Relaxed structures: LaCoO3

Films of LaCoO3 with (001) faces were cut to different thicknesses. Each has the bulk's composition, and bare surfaces. The in-plane lattice was held at the bulk's, and all atoms relaxed.

The (001) surface of LaCoO3 (Pnma), 5.4 Å film, relaxed in r2SCAN:
20
Lattice="5.3547 0 0 0 7.5994 0 0 0 18.0714" pbc="T T F"
O 3.772 0.001 6.688
O 3.772 3.799 6.688
La 2.828 1.9 7.647
La 2.829 5.7 7.646
O 0.062 1.9 7.807
O 0.062 5.7 7.801
Co 5.174 0 7.854
Co 5.174 3.8 7.854
O 1.551 3.801 8.662
O 1.551 7.598 8.662
O 4.228 3.801 9.409
O 4.228 7.598 9.409
Co 2.497 0 10.217
Co 2.497 3.8 10.217
O 2.739 1.9 10.265
O 2.739 5.7 10.27
La 0.151 1.9 10.424
La 0.152 5.7 10.426
O 1.094 0.001 11.384
O 1.094 3.799 11.384

The (001) surface of LaCoO3 (Pnma), 5.4 Å film, relaxed in PBEsol:
20
Lattice="5.321 0 0 0 7.5672 0 0 0 18.0714" pbc="T T F"
O 3.755 0 6.699
O 3.755 3.783 6.699
La 2.821 1.892 7.663
La 2.821 5.675 7.662
O 0.059 1.892 7.841
O 0.059 5.675 7.835
Co 5.137 3.784 7.879
Co 5.137 7.566 7.879
O 1.53 3.785 8.615
O 1.53 7.566 8.615
O 4.191 3.785 9.456
O 4.191 7.566 9.456
O 2.719 1.892 10.231
Co 2.477 3.784 10.192
O 2.72 5.675 10.236
Co 2.477 7.566 10.192
La 0.16 1.892 10.408
La 0.161 5.675 10.409
O 1.095 0 11.372
O 1.095 3.783 11.372

The (001) surface of LaCoO3 (Pnma), 8.1 Å film, spin-polarized, relaxed in r2SCAN:
30
Lattice="5.3547 0 0 0 7.5994 0 0 0 20.7636" pbc="T T F"
O 3.63 3.854 6.595
O 3.63 7.545 6.595
O 0.18 5.7 7.408
La 2.664 1.9 7.45
O 5.183 1.9 7.587
Co 5.185 3.867 7.561
Co 5.185 7.532 7.561
La 2.698 5.7 7.778
O 1.422 0.094 8.672
O 1.422 3.705 8.672
O 4.152 4.096 9.307
O 4.152 7.304 9.307
La 0.038 1.9 10.098
O 2.929 1.9 10.113
Co 2.677 0 10.382
Co 2.677 3.8 10.382
O 2.426 5.7 10.651
La 5.317 5.7 10.665
O 1.203 0.296 11.456
O 1.203 3.504 11.456
O 3.933 3.894 12.092
O 3.933 7.505 12.092
La 2.657 1.9 12.985
Co 0.17 0.067 13.202
Co 0.17 3.732 13.202
O 0.172 5.7 13.177
La 2.691 5.7 13.313
O 5.175 1.9 13.355
O 1.724 0.054 14.168
O 1.724 3.745 14.168

The (001) surface of LaCoO3 (Pnma), 8.1 Å film, spin-polarized, relaxed in PBEsol (doubtful):
30
Lattice="5.321 0 0 0 7.5672 0 0 0 20.7636" pbc="T T F"
O 3.749 3.849 6.676
O 3.749 7.501 6.676
La 2.793 1.892 7.543
O 0.28 5.675 7.537
O 5.293 1.892 7.654
Co 5.258 3.858 7.695
Co 5.258 7.493 7.695
La 2.783 5.675 7.812
O 1.553 0.129 8.757
O 1.553 3.654 8.757
O 4.174 4.067 9.319
O 4.174 7.284 9.319
La 0.061 1.892 10.121
O 2.969 1.892 10.163
Co 2.661 0 10.382
Co 2.661 3.784 10.382
O 2.352 5.675 10.6
La 5.26 5.675 10.642
O 1.147 0.284 11.444
O 1.147 3.5 11.444
O 3.768 3.913 12.007
O 3.768 7.438 12.007
La 2.538 1.892 12.951
Co 0.063 0.075 13.069
Co 0.063 3.709 13.069
O 0.028 5.675 13.109
O 5.041 1.892 13.226
La 2.528 5.675 13.221
O 1.572 0.066 14.087
O 1.572 3.718 14.087

The (001) surface of LaCoO3 (Pnma), 10.8 Å film, spin-polarized, relaxed in r2SCAN:
40
Lattice="5.3547 0 0 0 7.5994 0 0 0 23.4557" pbc="T T F"
O 3.655 0.016 6.559
O 3.655 3.784 6.559
O 0.131 5.7 7.346
La 2.663 1.9 7.489
Co 5.226 3.845 7.528
Co 5.226 7.554 7.528
O 0.001 1.9 7.608
La 2.769 5.7 7.652
O 1.43 3.87 8.721
O 1.43 7.529 8.721
O 4.181 4.04 9.239
O 4.181 7.359 9.239
O 2.827 1.9 9.929
La 0.036 1.9 10.202
Co 2.728 0.037 10.353
Co 2.728 3.763 10.353
La 0.146 5.7 10.368
O 2.626 5.7 10.637
O 1.278 0.26 11.502
O 1.278 3.54 11.502
O 3.956 0.26 11.954
O 3.956 3.54 11.954
O 5.303 5.7 12.818
Co 0.05 0.037 13.103
Co 0.05 3.763 13.103
La 2.823 5.7 13.087
La 2.713 1.9 13.253
O 0.15 1.9 13.526
O 1.503 4.04 14.216
O 1.503 7.359 14.216
O 4.107 3.87 14.734
O 4.107 7.529 14.734
O 2.679 1.9 15.847
La 0.092 5.7 15.804
Co 2.548 3.845 15.928
Co 2.548 7.554 15.928
La 5.34 1.9 15.967
O 2.809 5.7 16.11
O 0.977 0.016 16.897
O 0.977 3.784 16.897

The (001) surface of LaCoO3 (Pnma), 10.8 Å film, spin-polarized, relaxed in PBEsol (doubtful):
40
Lattice="5.321 0 0 0 7.5672 0 0 0 23.4557" pbc="T T F"
O 3.727 0.051 6.67
O 3.727 3.733 6.67
O 0.106 5.675 7.484
La 2.692 1.892 7.627
Co 5.231 3.81 7.709
La 2.838 5.675 7.68
Co 5.231 7.541 7.709
O 0.105 1.892 7.777
O 1.502 3.948 8.825
O 1.502 7.403 8.825
O 4.139 4.003 9.305
O 4.139 7.348 9.305
O 2.712 1.892 9.994
La 5.233 1.892 10.331
Co 2.648 0.016 10.388
Co 2.648 3.767 10.388
La 0.17 5.675 10.36
O 2.61 5.675 10.715
O 1.126 0.274 11.554
O 1.126 3.51 11.554
O 3.786 0.274 11.901
O 3.786 3.51 11.901
O 5.27 5.675 12.741
Co 5.309 0.016 13.067
La 2.573 1.892 13.125
Co 5.309 3.767 13.067
La 2.83 5.675 13.096
O 0.051 1.892 13.462
O 1.478 4.003 14.15
O 1.478 7.348 14.15
O 4.163 3.948 14.63
O 4.163 7.403 14.63
O 2.765 1.892 15.679
Co 2.57 3.81 15.747
Co 2.57 7.541 15.747
La 0.031 1.892 15.829
La 0.177 5.675 15.775
O 2.766 5.675 15.972
O 1.067 0.051 16.785
O 1.067 3.733 16.785
